Relaxed structures: NbWS2Se2

The amount of P in NbWS2Se2 was varied, by putting it in place of one S atom (site 1 of 4) in cells of 24 and 12 atoms. In each cell the atoms and the lattice relaxed.

NbWS2Se2 (Pm), relaxed in r2SCAN+D3(BJ):
{"group": "Pm", "cell": {"a": 5.752, "b": 3.32, "c": 12.585, "beta": 90.47}, "sites": [["Nb", "1a", 0.3139, 0, 0.248], ["Nb", "1a", 0.6722, 0, 0.7465], ["S", "1a", 0.3297, 0, 0.6263], ["S", "1a", 0.3351, 0, 0.8668], ["S", "1b", 0.1559, 0.5, 0.1256], ["S", "1b", 0.8427, 0.5, 0.6272], ["Se", "1a", 0.6626, 0, 0.118], ["Se", "1a", 0.6672, 0, 0.3779], ["Se", "1b", 0.1605, 0.5, 0.3869], ["Se", "1b", 0.8465, 0.5, 0.8823], ["W", "1b", 0.1722, 0.5, 0.7466], ["W", "1b", 0.8416, 0.5, 0.2479]]}

NbWS2Se2 (Pm), relaxed in rVV10:
{"group": "Pm", "cell": {"a": 5.832, "b": 3.367, "c": 12.703, "beta": 90.64}, "sites": [["Nb", "1a", 0.3129, 0, 0.2478], ["Nb", "1a", 0.673, 0, 0.7463], ["S", "1a", 0.3304, 0, 0.6252], ["S", "1a", 0.3375, 0, 0.8675], ["S", "1b", 0.1542, 0.5, 0.125], ["S", "1b", 0.8429, 0.5, 0.6266], ["Se", "1a", 0.66, 0, 0.1163], ["Se", "1a", 0.6663, 0, 0.3793], ["Se", "1b", 0.1605, 0.5, 0.3883], ["Se", "1b", 0.8484, 0.5, 0.8835], ["W", "1b", 0.174, 0.5, 0.7464], ["W", "1b", 0.8399, 0.5, 0.2478]]}

P substituting for S (site 1 of 4) in NbWS2Se2 (Pm), 12.5% P, relaxed in r2SCAN+D3(BJ):
24
Lattice="0 -6.6433 0 5.7622 -3.3216 -0.045 -0.1008 3.3216 12.5321" pbc="T T T"
Se 3.824 -6.643 1.449
Se 3.819 -3.322 1.452
S 0.901 -4.979 1.565
S 0.901 -1.664 1.565
W 4.854 -8.305 3.075
Nb 1.812 -6.643 3.091
W 4.854 -4.982 3.075
Nb 1.814 -3.322 3.103
Se 3.843 -6.643 4.714
Se 3.845 -3.322 4.718
Se 0.929 -4.989 4.855
Se 0.929 -1.655 4.855
S 4.752 -4.973 7.812
S 1.798 -3.322 7.81
S 4.752 -1.67 7.812
P 1.781 0 7.826
Nb 3.738 -3.322 9.321
W 0.902 -1.642 9.335
Nb 3.778 0 9.305
W 0.902 1.642 9.335
S 1.837 -3.322 10.861
S 1.829 0 10.866
Se 4.772 -4.973 11.023
Se 4.772 -1.67 11.023

P substituting for S (site 1 of 4) in NbWS2Se2 (Pm), 12.5% P, relaxed in rVV10:
24
Lattice="0 -6.736 0 5.8435 -3.368 -0.0536 -0.1201 3.368 12.6609" pbc="T T T"
Se 3.857 -6.736 1.437
Se 3.851 -3.368 1.439
S 0.897 -5.049 1.573
S 0.897 -1.687 1.573
W 4.904 -8.421 3.097
Nb 1.824 -6.736 3.117
W 4.904 -5.051 3.097
Nb 1.826 -3.368 3.129
Se 3.882 -6.736 4.772
Se 3.884 -3.368 4.777
Se 0.93 -5.058 4.917
Se 0.93 -1.678 4.917
S 4.813 -5.046 7.879
S 1.82 -3.368 7.883
S 4.813 -1.69 7.879
P 1.808 0 7.887
Nb 3.792 -3.368 9.41
W 0.914 -1.658 9.428
Nb 3.824 0 9.397
W 0.914 1.658 9.428
S 1.863 -3.368 10.972
S 1.858 0 10.986
Se 4.838 -5.043 11.146
Se 4.838 -1.693 11.146

P substituting for S (site 1 of 4) in NbWS2Se2 (Pm), 25% P, relaxed in r2SCAN+D3(BJ) (doubtful: the cells may differ in a second way, such as a distortion that only some of them made, so their differences needn't come from the stated change):
12
Lattice="0 -3.3234 0 -5.7707 0 0.5307 1.1342 0 -12.3017" pbc="T T T"
Se -0.702 0 -10.652
S -3.618 -1.662 -10.287
W 0.458 -1.662 -9.115
Nb -2.56 0 -8.835
Se -0.384 0 -7.395
Se -3.334 -1.662 -7.033
S -1.296 -1.662 -4.592
P -4.227 0 -4.278
Nb -2.106 0 -2.993
W -5.077 -1.662 -2.765
Se -1.007 -1.662 -1.349
S -3.965 0 -1.331

P substituting for S (site 1 of 4) in NbWS2Se2 (Pm), 25% P, relaxed in rVV10 (doubtful: the cells may differ in a second way, such as a distortion that only some of them made, so their differences needn't come from the stated change):
12
Lattice="0 -3.3713 0 -5.8528 0 0.5396 1.1502 0 -12.5096" pbc="T T T"
Se -0.737 0 -10.858
S -3.688 -1.686 -10.476
W 0.447 -1.686 -9.29
Nb -2.619 0 -9.005
Se -0.416 0 -7.536
Se -3.394 -1.686 -7.162
S -1.299 -1.686 -4.651
P -4.264 0 -4.333
Nb -2.123 0 -3.026
W -5.124 -1.686 -2.798
Se -1.001 -1.686 -1.352
S -3.999 0 -1.334
